Relaxed structures: Cu3AlIn2O6

Films of Cu3AlIn2O6 with (010) faces were cut to different thicknesses. Each has the bulk's composition, and bare surfaces. Indices refer to the conventional cell of the ordered crystal (C2/m). The in-plane lattice was held at the bulk's, and all atoms relaxed.

The (010) surface of Cu3AlIn2O6 (C2/m), 4.7 Å film, relaxed in PBEsol:
12
Lattice="5.9919 0.0004 0 -1.6842 5.197 0 0 0 16.1623" pbc="T T F"
In 2.154 2.599 6.568
Cu 0 0 6.742
O 1.727 0.592 6.655
O 2.58 4.606 6.655
Al 2.996 0 8.081
O 3.53 1.824 8.081
Cu -0.842 2.599 8.081
O 0.778 3.373 8.081
Cu 0 0 9.42
O 1.727 0.592 9.508
O 2.58 4.606 9.508
In 2.154 2.599 9.594

The (010) surface of Cu3AlIn2O6 (C2/m), 9.5 Å film, relaxed in PBEsol:
24
Lattice="5.9919 0.0004 0 -1.6842 5.197 0 0 0 20.9035" pbc="T T F"
O 1.727 0.583 6.649
In 2.154 2.599 6.608
O 2.58 4.615 6.649
Cu 0 0 6.752
Al 2.996 0 7.996
O 3.502 1.852 8.098
O 0.806 3.346 8.098
Cu -0.842 2.599 8.153
Cu 0 0 9.466
O 1.769 0.478 9.485
O 2.539 4.72 9.485
In 2.154 2.599 9.699
In 2.996 0 11.204
O 3.381 2.121 11.419
Cu -0.842 2.599 11.438
O 0.927 3.076 11.419
Cu 0 0 12.751
O 1.648 0.747 12.805
O 2.66 4.45 12.805
Al 2.154 2.599 12.908
Cu -0.842 2.599 14.151
In 2.996 0 14.296
O 3.423 2.016 14.254
O 0.885 3.181 14.254

The (010) surface of Cu3AlIn2O6 (C2/m), 14.2 Å film, relaxed in PBEsol:
36
Lattice="5.9919 0.0004 0 -1.6842 5.197 0 0 0 25.6447" pbc="T T F"
In 2.154 2.599 6.6
O 1.726 0.583 6.653
O 2.581 4.614 6.653
Cu 0 0 6.756
Al 2.996 0 8.003
O 3.503 1.851 8.093
Cu -0.842 2.599 8.147
O 0.805 3.346 8.093
Cu 0 0 9.475
O 1.772 0.476 9.494
O 2.536 4.721 9.494
In 2.154 2.599 9.681
In 2.996 0 11.231
O 3.383 2.137 11.408
Cu -0.842 2.599 11.436
O 0.925 3.061 11.408
Cu 0 0 12.822
O 1.683 0.715 12.822
Al 2.154 2.599 12.822
O 2.625 4.482 12.822
O 3.383 2.137 14.237
Cu -0.842 2.599 14.209
O 0.925 3.061 14.237
In 2.996 0 14.414
In 2.154 2.599 15.963
Cu 0 0 16.17
O 1.772 0.476 16.151
O 2.536 4.721 16.151
Cu -0.842 2.599 17.498
Al 2.996 0 17.642
O 3.503 1.851 17.552
O 0.805 3.346 17.552
Cu 0 0 18.889
O 1.726 0.583 18.991
In 2.154 2.599 19.045
O 2.581 4.614 18.991
